Relaxed structures: AgCuIn

In AgCuIn, every In atom was replaced by Al, Ga, Sn or Au. Each began in the structure of AgCuIn, and the atoms and the lattice relaxed within its symmetry.

AgCuIn (I4mm), unstable to distortion according to a learned potential, relaxed in PBEsol (Quantum ESPRESSO):
{"group": "I4mm", "cell": {"a": 3.311, "c": 8.948}, "sites": [["Ag", "2a", 0, 0, 0.0111], ["Cu", "2a", 0, 0, 0.6625], ["In", "2a", 0, 0, 0.3264]]}

AgCuIn (I4mm), unstable to distortion according to a learned potential, relaxed in PBE (VASP):
{"group": "I4mm", "cell": {"a": 3.397, "c": 9.15}, "sites": [["Ag", "2a", 0, 0, 0.0122], ["Cu", "2a", 0, 0, 0.6613], ["In", "2a", 0, 0, 0.3265]]}

AgCuAl (I4mm), unstable to distortion according to a learned potential, relaxed in PBEsol (Quantum ESPRESSO):
{"group": "I4mm", "cell": {"a": 3.12, "c": 8.683}, "sites": [["Ag", "2a", 0, 0, 0.0003], ["Al", "2a", 0, 0, 0.3213], ["Cu", "2a", 0, 0, 0.6784]]}

AgCuGa (I4mm), unstable to distortion according to a learned potential, relaxed in PBE (VASP):
{"group": "I4mm", "cell": {"a": 3.225, "c": 8.864}, "sites": [["Ag", "2a", 0, 0, 0.0028], ["Cu", "2a", 0, 0, 0.6776], ["Ga", "2a", 0, 0, 0.3196]]}

AgCuSn (I4mm), unstable to distortion according to a learned potential, relaxed in PBE (VASP):
{"group": "I4mm", "cell": {"a": 3.594, "c": 8.515}, "sites": [["Ag", "2a", 0, 0, 0.0051], ["Cu", "2a", 0, 0, 0.664], ["Sn", "2a", 0, 0, 0.3309]]}

AgCuAu (I4mm), relaxed in PBE (VASP):
{"group": "I4mm", "cell": {"a": 2.9, "c": 11.368}, "sites": [["Ag", "2a", 0, 0, 0.0095], ["Au", "2a", 0, 0, 0.3225], ["Cu", "2a", 0, 0, 0.668]]}

AgCuAu (I4mm), relaxed in LAK (VASP):
{"group": "I4mm", "cell": {"a": 3.01, "c": 11.212}, "sites": [["Ag", "2a", 0, 0, 0.0104], ["Au", "2a", 0, 0, 0.3196], ["Cu", "2a", 0, 0, 0.6699]]}

AgCuAu (I4mm), held on the lattice of AgCuIn, relaxed in PBEsol (Quantum ESPRESSO):
{"group": "I4mm", "cell": {"a": 3.311, "c": 8.947}, "sites": [["Ag", "2a", 0, 0, 0.0065], ["Au", "2a", 0, 0, 0.3221], ["Cu", "2a", 0, 0, 0.6714]]}

AgCuAu (I4mm), held on the lattice of AgCuIn, relaxed in PBE (VASP):
{"group": "I4mm", "cell": {"a": 3.397, "c": 9.149}, "sites": [["Ag", "2a", 0, 0, 0.0058], ["Au", "2a", 0, 0, 0.3205], ["Cu", "2a", 0, 0, 0.6737]]}
